Relaxed structures: Sr2RuGa6

In Sr2RuGa6, one Ga atom in 18 was replaced by Zn, In or Hg. All runs used one cell of 27 atoms, in which the atoms and the lattice relaxed.

Sr2RuGa6 (P-3), relaxed in HSEsol:
{"group": "P-3", "cell": {"a": 5.937, "c": 5.807}, "sites": [["Ga", "6g", 0.166, 0.8334, 0.3237], ["Ru", "1a", 0, 0, 0], ["Sr", "2d", "1/3", "2/3", 0.8416]]}

Zn substituting for Ga in Sr2RuGa6 (P-3), 1 in 18, relaxed in r2SCAN:
27
Lattice="3.0071 -5.2076 -5.8246 -6.0203 -0.004 -5.8241 3.0168 5.2164 -5.8274" pbc="T T T"
Ga -1.499 -0.852 -13.56
Ga 1.467 -0.857 -13.545
Ga 0.006 1.774 -13.541
Ru -0.016 0.014 -11.66
Sr -2.993 -1.74 -10.754
Sr 3.01 -1.723 -10.729
Sr 0.007 3.472 -10.683
Ga -1.524 -4.355 -9.764
Ga 0.013 -1.698 -9.756
Ga -1.53 0.861 -9.75
Ga 1.481 0.863 -9.762
Ga 4.514 0.901 -9.772
Ga -3.011 3.491 -9.777
Ga 3.019 -3.512 -7.728
Zn -4.465 -0.897 -7.719
Ga -1.497 -0.87 -7.694
Ga 1.49 -0.848 -7.704
Ga -0.013 1.686 -7.699
Ga 1.572 4.363 -7.728
Sr -0.005 -3.487 -6.78
Sr 3.019 1.754 -6.756
Sr -3.019 1.733 -6.746
Ru 2.987 -5.189 -5.824
Ru 0.016 -0.014 -5.777
Ga 0.012 -1.783 -3.938
Ga -1.521 0.886 -3.937
Ga 1.534 0.881 -3.93

Zn substituting for Ga in Sr2RuGa6 (P-3), 1 in 18, relaxed in PBEsol:
27
Lattice="2.9763 -5.1512 -5.7775 -5.9513 -0.0009 -5.7761 2.979 5.1542 -5.7788" pbc="T T T"
Ga -1.504 -0.862 -13.435
Ga 1.488 -0.864 -13.424
Ga 0.006 1.769 -13.421
Ru -0.011 0.007 -11.562
Sr -2.962 -1.721 -10.655
Sr 2.978 -1.709 -10.629
Sr 0.003 3.432 -10.603
Ga -1.475 -4.289 -9.689
Ga 0.01 -1.718 -9.685
Ga -1.524 0.862 -9.68
Ga 1.492 0.867 -9.69
Ga 4.442 0.892 -9.69
Ga -2.975 3.424 -9.696
Ga 2.985 -3.45 -7.657
Zn -4.406 -0.889 -7.653
Ga 1.514 4.294 -7.651
Ga -1.51 -0.875 -7.632
Ga 1.5 -0.857 -7.641
Ga -0.007 1.715 -7.635
Sr 0 -3.442 -6.719
Sr -2.983 1.711 -6.699
Sr 2.984 1.731 -6.704
Ru 2.956 -5.135 -5.77
Ru 0.011 -0.008 -5.751
Ga 0.011 -1.761 -3.909
Ga -1.519 0.881 -3.913
Ga 1.524 0.871 -3.905

Zn substituting for Ga in Sr2RuGa6 (P-3), 1 in 18, relaxed in HSE06:
27
Lattice="3.0056 -5.2044 -5.8701 -6.0179 -0.0001 -5.8734 3.0106 5.2129 -5.8751" pbc="T T T"
Ga 1.452 -0.853 -13.655
Ga -1.5 -0.846 -13.669
Ga 0.014 1.752 -13.647
Ru -0.026 0.009 -11.751
Sr -2.994 -1.731 -10.854
Sr 2.998 -1.717 -10.825
Sr 0.004 3.462 -10.777
Ga -1.536 -4.358 -9.864
Ga 4.525 0.892 -9.867
Ga -3.015 3.52 -9.877
Ga 0.009 -1.693 -9.834
Ga -1.526 0.856 -9.824
Ga 1.463 0.855 -9.84
Ga 3.01 -3.498 -7.79
Zn -4.447 -0.896 -7.772
Ga 1.48 -0.84 -7.752
Ga 1.552 4.358 -7.791
Ga -1.472 -0.864 -7.733
Ga -0.014 1.679 -7.742
Sr -0.006 -3.489 -6.823
Sr -3.022 1.739 -6.79
Sr 3.021 1.755 -6.803
Ru 2.98 -5.179 -5.895
Ru 0.023 -0.009 -5.805
Ga 0.003 -1.788 -3.983
Ga -1.529 0.887 -3.972
Ga 1.539 0.903 -3.975

In substituting for Ga in Sr2RuGa6 (P-3), 1 in 18, relaxed in r2SCAN:
27
Lattice="3.0095 -5.2394 -5.8431 -6.0711 0.0006 -5.8701 3.0204 5.2595 -5.8553" pbc="T T T"
Ga -1.528 -0.845 -13.621
Ga 1.445 -0.843 -13.621
Ga -0.041 1.668 -13.593
Ru -0.043 -0.009 -11.69
Sr -3.052 -1.74 -10.821
Sr 2.978 -1.714 -10.783
Sr -0.02 3.506 -10.705
Ga -1.575 -4.362 -9.816
Ga -0.038 -1.738 -9.79
Ga -1.544 0.882 -9.814
Ga 1.465 0.878 -9.81
Ga 4.504 0.897 -9.805
Ga -3.075 3.532 -9.844
In -4.421 -0.938 -7.785
Ga 1.49 -0.868 -7.756
Ga -0.028 1.719 -7.754
Ga 1.539 4.406 -7.759
Ga 3.006 -3.5 -7.747
Ga -1.452 -0.814 -7.729
Sr -0.03 -3.502 -6.811
Sr 2.984 1.736 -6.789
Sr -3.031 1.802 -6.771
Ru 2.957 -5.199 -5.827
Ru 0.01 0.017 -5.836
Ga -0.042 -1.772 -4.005
Ga -1.497 0.874 -3.961
Ga 1.516 0.959 -3.992

In substituting for Ga in Sr2RuGa6 (P-3), 1 in 18, relaxed in PBEsol:
27
Lattice="2.9854 -5.1825 -5.7901 -6.0088 0.0081 -5.8166 2.9844 5.197 -5.8034" pbc="T T T"
Ga -1.533 -0.852 -13.487
Ga 1.462 -0.848 -13.491
Ga -0.024 1.68 -13.462
Ru -0.036 -0.011 -11.586
Ru 5.909 0.058 -11.572
Sr -3.019 -1.716 -10.707
Sr 2.953 -1.696 -10.673
Sr -0.026 3.468 -10.618
Ga -3.043 3.476 -9.761
Ga -1.526 -4.298 -9.737
Ga -0.033 -1.749 -9.713
Ga -1.541 0.884 -9.73
Ga 1.472 0.885 -9.729
Ga 4.435 0.9 -9.711
Ga 2.983 -3.434 -7.668
In -4.392 -0.916 -7.713
Ga 1.495 -0.868 -7.68
Ga -1.457 -0.832 -7.658
Ga -0.022 1.742 -7.678
Ga 1.486 4.33 -7.681
Sr -0.016 -3.464 -6.749
Sr 2.959 1.71 -6.731
Sr -2.996 1.78 -6.722
Ru 0.008 0.02 -5.791
Ga -0.046 -1.771 -3.98
Ga 1.515 0.956 -3.967
Ga -1.505 0.874 -3.93

In substituting for Ga in Sr2RuGa6 (P-3), 1 in 18, relaxed in HSE06:
27
Lattice="3.0136 -5.2385 -5.8712 -6.0742 0.0057 -5.9002 3.0161 5.2543 -5.8838" pbc="T T T"
Ga -1.532 -0.849 -13.678
Ga 1.446 -0.845 -13.681
Ga -0.037 1.669 -13.647
Ru -0.045 -0.011 -11.749
Sr -3.054 -1.736 -10.874
Sr 2.977 -1.714 -10.837
Sr -0.026 3.504 -10.768
Ga -1.577 -4.361 -9.873
Ga -1.54 0.88 -9.867
Ga 1.459 0.877 -9.865
Ga 4.514 0.887 -9.855
Ga -3.08 3.539 -9.903
Ga -0.04 -1.736 -9.845
Ga 3.009 -3.496 -7.777
In -4.431 -0.928 -7.821
Ga 1.488 -0.865 -7.786
Ga -1.456 -0.821 -7.756
Ga -0.027 1.728 -7.784
Ga 1.53 4.398 -7.79
Sr -0.024 -3.503 -6.837
Sr 2.986 1.732 -6.819
Sr -3.034 1.801 -6.802
Ru 2.958 -5.195 -5.86
Ru 0.006 0.02 -5.872
Ga -0.042 -1.754 -4.033
Ga -1.497 0.87 -3.989
Ga 1.503 0.95 -4.021

Hg substituting for Ga in Sr2RuGa6 (P-3), 1 in 18, relaxed in r2SCAN:
27
Lattice="3.01 -5.2434 -5.8366 -6.0565 -0.0091 -5.8472 3.0311 5.2617 -5.842" pbc="T T T"
Ga 1.456 -0.864 -13.58
Ga -1.512 -0.842 -13.593
Ga -0.011 1.636 -13.577
Ru -0.039 -0.015 -11.657
Sr -3.015 -1.754 -10.796
Sr 2.995 -1.719 -10.762
Sr 0.003 3.482 -10.677
Ga -1.572 -4.401 -9.813
Ga -0.002 -1.745 -9.764
Ga 1.468 0.85 -9.77
Ga -1.563 0.883 -9.782
Ga 4.501 0.912 -9.81
Ga -3.044 3.57 -9.819
Ga 2.981 -3.489 -7.756
Hg -4.287 -1.014 -7.758
Ga 1.527 4.422 -7.759
Ga 1.514 -0.863 -7.71
Ga -1.404 -0.812 -7.706
Ga -0.026 1.693 -7.718
Sr -0.04 -3.507 -6.793
Sr -3.049 1.769 -6.763
Sr 3.009 1.779 -6.78
Ru 2.921 -5.179 -5.855
Ru 0.037 0.005 -5.777
Ga -0.032 -1.771 -3.97
Ga -1.537 0.893 -3.964
Ga 1.531 0.955 -3.961

Hg substituting for Ga in Sr2RuGa6 (P-3), 1 in 18, relaxed in PBEsol:
27
Lattice="2.9916 -5.1797 -5.7876 -5.992 0.0058 -5.7972 2.988 5.185 -5.7941" pbc="T T T"
Ga -1.517 -0.85 -13.464
Ga 1.472 -0.867 -13.459
Ga 0.001 1.666 -13.453
Ru -0.029 -0.011 -11.563
Sr -2.983 -1.723 -10.694
Sr 2.968 -1.702 -10.656
Sr -0.011 3.448 -10.605
Ga -1.512 -4.317 -9.731
Ga -0.002 -1.75 -9.694
Ga -1.548 0.886 -9.705
Ga 1.481 0.87 -9.703
Ga 4.432 0.904 -9.716
Ga -3.021 3.488 -9.736
Ga 2.975 -3.436 -7.678
Hg -4.281 -0.97 -7.703
Ga 1.514 -0.859 -7.652
Ga 1.48 4.327 -7.68
Ga -1.429 -0.831 -7.644
Ga -0.02 1.727 -7.649
Sr -0.014 -3.461 -6.74
Sr -3.009 1.748 -6.706
Sr 2.982 1.74 -6.719
Ru 2.904 -5.123 -5.784
Ru 0.028 0.008 -5.752
Ga -0.031 -1.773 -3.954
Ga -1.527 0.883 -3.931
Ga 1.528 0.944 -3.943

Hg substituting for Ga in Sr2RuGa6 (P-3), 1 in 18, relaxed in HSE06:
27
Lattice="3.0151 -5.2285 -5.8904 -6.0517 0.0071 -5.9079 3.011 5.2356 -5.8988" pbc="T T T"
Ga 1.429 -0.859 -13.716
Ga -1.513 -0.841 -13.727
Ga -0.009 1.641 -13.703
Ru -0.051 -0.01 -11.775
Sr -3.018 -1.734 -10.929
Sr 2.976 -1.713 -10.875
Sr -0.019 3.473 -10.802
Ga -1.577 -4.378 -9.92
Ga -0.016 -1.718 -9.855
Ga 1.445 0.85 -9.868
Ga -1.553 0.874 -9.865
Ga 4.516 0.885 -9.91
Ga -3.063 3.576 -9.934
Hg -4.287 -0.988 -7.858
Ga 2.988 -3.473 -7.826
Ga -1.4 -0.813 -7.753
Ga 1.493 -0.843 -7.78
Ga -0.025 1.693 -7.772
Ga 1.501 4.387 -7.829
Sr -0.025 -3.501 -6.846
Sr -3.05 1.769 -6.799
Sr 3.013 1.766 -6.829
Ru 2.931 -5.165 -5.93
Ru 0.035 0.008 -5.823
Ga -0.038 -1.772 -4.022
Ga -1.528 0.882 -3.996
Ga 1.527 0.961 -4.012

Hg substituting for Ga in Sr2RuGa6 (P-3), 1 in 18, relaxed in HSEsol:
27
Lattice="2.9761 -5.1526 -5.8383 -5.9632 0.0115 -5.8544 2.9625 5.1521 -5.8449" pbc="T T T"
Ga 1.417 -0.851 -13.595
Ga -1.496 -0.834 -13.6
Ga -0.006 1.631 -13.58
Ru -0.046 -0.009 -11.664
Sr -2.973 -1.705 -10.834
Sr 2.934 -1.692 -10.782
Sr -0.025 3.42 -10.718
Ga -1.542 -4.304 -9.83
Ga -0.015 -1.709 -9.765
Ga 1.442 0.847 -9.777
Ga -1.534 0.864 -9.77
Ga 4.448 0.867 -9.814
Ga -3.022 3.512 -9.839
Ga 2.951 -3.412 -7.759
Hg -4.23 -0.968 -7.803
Ga 1.459 4.305 -7.76
Ga -1.392 -0.814 -7.688
Ga 1.476 -0.834 -7.714
Ga -0.024 1.678 -7.705
Sr -0.017 -3.45 -6.776
Sr 2.971 1.735 -6.757
Sr -3.004 1.74 -6.733
Ru 2.897 -5.095 -5.88
Ru 0.032 0.007 -5.774
Ga -0.039 -1.757 -3.983
Ga -1.514 0.871 -3.954
Ga 1.511 0.949 -3.973
